Relaxed structures: PtSeTe

One point defect at a time was put into PtSeTe: Te vacancy; Pt-on-Te antisite; Te-on-Pt antisite. The perfect cell has 27 atoms. Its lattice was held, and the atoms relaxed.

PtSeTe (P3m1), relaxed in PBE (Quantum ESPRESSO):
{"group": "P3m1", "cell": {"a": 3.959, "c": 5.172}, "sites": [["Pt", "1c", "2/3", "1/3", 0.0104], ["Se", "1b", "1/3", "2/3", 0.2514], ["Te", "1a", 0, 0, 0.7381]]}

A neutral Te vacancy in PtSeTe (P3m1), 27-atom cell, relaxed in PBE (Quantum ESPRESSO):
{"group": "R3m", "cell": {"a": 11.876, "c": 15.517}, "sites": [["Pt", "9b", 0.2199, 0.1099, 0.3421], ["Pt", "9b", 0.2211, 0.1105, 0.0002], ["Pt", "9b", 0.2214, 0.4428, 0.3374], ["Se", "9b", 0.1074, 0.2147, 0.0809], ["Se", "9b", 0.1083, 0.2165, 0.4162], ["Se", "9b", 0.1097, 0.5549, 0.4158], ["Te", "3a", 0, 0, 0.5804], ["Te", "3a", 0, 0, 0.9079], ["Te", "18c", 0.007, 0.3393, 0.9144]]}

A neutral Pt-on-Te antisite in PtSeTe (P3m1), 27-atom cell, relaxed in PBE (Quantum ESPRESSO):
{"group": "R3m", "cell": {"a": 11.876, "c": 15.517}, "sites": [["Pt", "3a", 0, 0, 0.2103], ["Pt", "9b", 0.2107, 0.1054, 0.3262], ["Pt", "9b", 0.22, 0.11, 0.0095], ["Pt", "9b", 0.2214, 0.4427, 0.3368], ["Se", "9b", 0.0957, 0.1914, 0.1035], ["Se", "9b", 0.106, 0.2121, 0.4063], ["Se", "9b", 0.1109, 0.2218, 0.7516], ["Te", "3a", 0, 0, 0.581], ["Te", "3a", 0, 0, 0.9177], ["Te", "18c", 0.0009, 0.3311, 0.9148]]}

A neutral Te-on-Pt antisite in PtSeTe (P3m1), 27-atom cell, relaxed in PBE (Quantum ESPRESSO):
{"group": "R3m", "cell": {"a": 11.876, "c": 15.517}, "sites": [["Pt", "3a", 0, 0, 0.2237], ["Pt", "3a", 0, 0, 0.5565], ["Pt", "18c", 0.004, 0.3348, 0.2248], ["Se", "9b", 0.2068, 0.4136, 0.6506], ["Se", "9b", 0.2196, 0.1098, 0.3064], ["Se", "9b", 0.2222, 0.1111, 0.6374], ["Te", "3a", 0, 0, 0.9059], ["Te", "9b", 0.1022, 0.5511, 0.4638], ["Te", "9b", 0.1103, 0.2207, 0.4644], ["Te", "9b", 0.1109, 0.2219, 0.1323]]}
